Crystal record: Nb3Ta2N5 (I4/mmm)

This crystal was modelled from Nb3V2N5 (I4/mmm; itself made from NbN by substitution) by replacing V by Ta.

Structure relaxed by PBEsol in the program Quantum ESPRESSO. Relaxed separately: the machine-learned potential PET-OMat-S.

Computing times, on virtual CPUs of a shared server
Method | k-points | One run
PBEsol (Quantum ESPRESSO) | 10×10×10 | 4.5 min on 8 CPUs
PET-OMat-S | n/a | under 1 s on 1 CPU
One run is the wall time to compute the 10-atom cell from scratch, at fixed geometry with those k-points, plus any analysis of its bands, orbitals and charges, which differs between methods.

A machine-learned potential finds that this structure, once disturbed, distorts and gains at least 22 meV per atom. The density of states is a broadened average over interpolated bands, and can be 20% or more from the value at the Fermi level itself.

The crystal is tetragonal (I4/mmm). Its primitive cell in POSCAR format:
Nb3Ta2N5
1.0
0 -3.0892 0
-3.0892 0 0
1.5446 -1.5446 -11.021
N Ta Nb
5 2 3
Direct
0.8972 0.1028 0.2056
0.3069 0.6931 0.3863
0.6931 0.3069 0.6137
0.1028 0.8972 0.7944
0.5 0.5 0
0.5957 0.4043 0.8086
0.4043 0.5957 0.1914
0.7938 0.2062 0.4123
0.2062 0.7938 0.5877
0 0 0

Property | PBEsol | PET-OMat-S
Formation energy (eV/atom) | −1.186 | −0.972
Volume per atom (Å³) | 10.52 | 10.98
Bulk modulus (GPa) | n/a | 300
Density of states at E_F (states/eV per atom) | 0.44 | n/a

It has no band gap in PBEsol, and the states at the Fermi level are mainly Nb d and Ta d.

At 0 K, PET-OMat-S finds it unstable, with imaginary vibration at the zone centre (down to 70i cm⁻¹).